Relaxed structures: PbHgS2

Films of PbHgS2 with (11-20) faces were cut to different thicknesses. Each has the bulk's composition, and bare surfaces. Indices refer to the conventional cell of the ordered crystal (R3m). The in-plane lattice was held at the bulk's, and all atoms relaxed.

PbHgS2 (R3m), relaxed in r2SCAN (VASP):
{"group": "R3m", "cell": {"a": 4.104, "c": 22.597}, "sites": [["Hg", "3a", 0, 0, 0.9499], ["Pb", "3a", 0, 0, 0.1062], ["S", "3a", 0, 0, 0.6641], ["S", "3a", 0, 0, 0.8374]]}

PbHgS2 (R3m), relaxed in PBEsol (VASP):
{"group": "R3m", "cell": {"a": 4.059, "c": 22.255}, "sites": [["Hg", "3a", 0, 0, 0.0504], ["Pb", "3a", 0, 0, 0.8954], ["S", "3a", 0, 0, 0.1625], ["S", "3a", 0, 0, 0.3339]]}

The (11-20) surface of PbHgS2 (R3m), 4.1 Å film, relaxed in r2SCAN (VASP):
8
Lattice="7.8978 -0.0048 0 -2.1283 6.7818 0 0 0 15.0443" pbc="T T F"
Pb 4.657 2.467 6.377
S 2.52 4.655 6.474
Hg 0.222 4.603 6.967
S 5.78 4.827 7.034
S 6.844 1.436 8.01
Hg 1.286 1.212 8.077
S 3.584 1.264 8.57
Pb 3.593 5.858 8.667

The (11-20) surface of PbHgS2 (R3m), 4.1 Å film, relaxed in PBEsol (VASP):
8
Lattice="7.7797 -0.015 0 -2.1053 6.7086 0 0 0 15.0443" pbc="T T F"
Pb 4.571 2.432 6.38
S 2.507 4.576 6.458
Hg 0.213 4.534 6.944
S 5.669 4.808 6.988
Hg 1.266 1.18 8.1
S 6.722 1.453 8.057
S 3.56 1.222 8.586
Pb 3.519 5.786 8.664

The (11-20) surface of PbHgS2 (R3m), 6.1 Å film, relaxed in r2SCAN (VASP):
12
Lattice="7.8978 -0.0048 0 -2.1283 6.7818 0 0 0 17.0885" pbc="T T F"
Pb 4.482 2.87 6.411
S 2.49 4.628 6.376
S 6.001 5.168 6.611
Hg 0.237 3.989 6.923
Hg 1.08 0.143 8.544
S 3.447 1.228 8.544
S -0.601 2.077 8.544
Pb 3.423 6.121 8.544
Hg 0.237 3.989 10.166
S 6.001 5.168 10.478
Pb 4.482 2.87 10.678
S 2.49 4.628 10.713

The (11-20) surface of PbHgS2 (R3m), 6.1 Å film, relaxed in PBEsol (VASP):
12
Lattice="7.7797 -0.015 0 -2.1053 6.7086 0 0 0 17.0885" pbc="T T F"
S 2.502 4.477 6.399
Pb 4.535 2.727 6.542
S 5.864 5.173 6.622
Hg 0.219 4.083 6.92
Hg 0.965 0.218 8.544
S 3.351 1.111 8.544
S 7.042 2.123 8.544
Pb 3.389 5.968 8.544
Hg 0.219 4.083 10.169
Pb 4.535 2.727 10.546
S 5.864 5.173 10.466
S 2.502 4.477 10.689

The (11-20) surface of PbHgS2 (R3m), 8.2 Å film, relaxed in r2SCAN (VASP):
16
Lattice="7.8978 -0.0048 0 -2.1283 6.7818 0 0 0 19.1328" pbc="T T F"
S 2.442 4.744 6.31
Pb 4.465 2.97 6.393
S 6.022 5.163 6.743
Hg 0.348 3.867 7.099
Hg 1.128 0.109 8.507
S 3.417 1.258 8.491
S -0.612 2.062 8.471
Pb 3.378 6.156 8.478
Hg 0.064 3.5 10.626
S 2.353 4.649 10.641
Pb 4.442 2.765 10.654
S -1.676 5.452 10.662
Hg 1.412 0.476 12.034
S 7.086 1.772 12.389
Pb 3.401 6.361 12.74
S 3.506 1.353 12.822

The (11-20) surface of PbHgS2 (R3m), 8.2 Å film, relaxed in PBEsol (VASP):
16
Lattice="7.7797 -0.015 0 -2.1053 6.7086 0 0 0 19.1328" pbc="T T F"
S 2.472 4.625 6.331
Pb 4.48 2.833 6.509
S 5.894 5.143 6.801
Hg 0.31 3.944 7.068
S 7.099 2.069 8.422
S 3.356 1.185 8.531
Pb 3.361 6.034 8.492
Hg 1.056 0.156 8.598
Hg 0.003 3.51 10.535
Pb 4.414 2.68 10.641
S 2.303 4.54 10.602
S 6.047 5.424 10.711
Hg 1.363 0.589 12.065
S 6.946 1.789 12.332
Pb 3.427 6.187 12.624
S 3.524 1.271 12.802
